Hexagonal LiBrF2 from first principles

This crystal was modelled from NaClF2 (P63/mmc) by replacing Cl by Br, then replacing Na by Li.

r2SCAN: meta-GGA DFT (our DFT code), gave the structure
HSE06: hybrid DFT (VASP), at the r2SCAN geometry
PBEsol: plane-wave DFT (our DFT code), relaxed for itself
CAM-B3LYP+SOC: hybrid DFT (our DFT code), at the r2SCAN geometry

Computing times, on virtual CPUs of a shared AMD EPYC server
Method | k-points | One run
r2SCAN (our DFT code) | 9×9×3 | 18 s on 1 CPU
PBEsol (our DFT code) | 9×9×3 | 12 s on 1 CPU
r2SCAN+D3(BJ) (our DFT code) | 9×9×3 | 11 s on 1 CPU
rMGGAC (VASP) | 9×9×3 | not given
CAM-B3LYP+SOC (our DFT code) | 5×5×2 | 91 s on 2 CPUs
HSE06 (VASP) | 5×5×2 | not given
RPA@r2SCAN (VASP) | n/a | not given
One run is the wall time to compute the 8-atom cell from scratch, at fixed geometry with those k-points, plus any analysis of its bands, orbitals and charges, which differs between methods. The RPA's time for a cell covers about twenty starts of its program, on the primitive cell and several k-meshes, which count as one run.

A machine-learned potential finds that this structure, once disturbed, distorts and gains at least 43 meV per atom. The formation energy's elemental references include the Br2 molecule. CAM-B3LYP is a long-range-corrected hybrid that was made for molecules, and leaves out a solid's screening. CAM-B3LYP typically makes a semiconductor's gap 2.5 eV too wide.

The crystal is hexagonal (P63/mmc). Its primitive cell in POSCAR format:
LiBrF2
1.0
3.4857 0 0
-1.7428 3.0187 0
0 0 11.5818
F Li Br
4 2 2
Direct
0.3333 0.6667 0.0773
0.6667 0.3333 0.9227
0.6667 0.3333 0.5773
0.3333 0.6667 0.4227
0 0 0
0 0 0.5
0.3333 0.6667 0.25
0.6667 0.3333 0.75

Li has 6 F at 2.20 Å.

Property | Method and value
Band gap (eV) | r2SCAN gives 1.15, HSE06 gives 2.35, PBEsol gives 0.69, CAM-B3LYP+SOC gives 5.31
Formation energy (eV/atom) | r2SCAN gives −1.779, PBEsol gives −1.718
Volume per atom (Å³) | r2SCAN gives 15.23, PBEsol gives 15.11
Harmonic-mean electron mass (m_e) | r2SCAN gives 0.840, PBEsol gives 0.816
Harmonic-mean hole mass (m_e) | r2SCAN gives 0.97, PBEsol gives 0.92
Highest TO phonon at Γ (cm⁻¹) | r2SCAN gives 527, PBEsol gives 527

In r2SCAN the gap is direct; the valence edge is mainly Br p; the conduction edge is mainly Br p and F p.

At 0 K, r2SCAN finds it unstable, with imaginary vibration at the zone centre (down to 72i cm⁻¹). The RPA's numerical error is about 5 meV per atom in a crystal with a clear gap and 15 in one without, or at times three times that, so it doesn't resolve smaller differences. In RPA@r2SCAN (VASP), at the r2SCAN geometry, this crystal's formation energy from the elements is −1.754 eV/atom.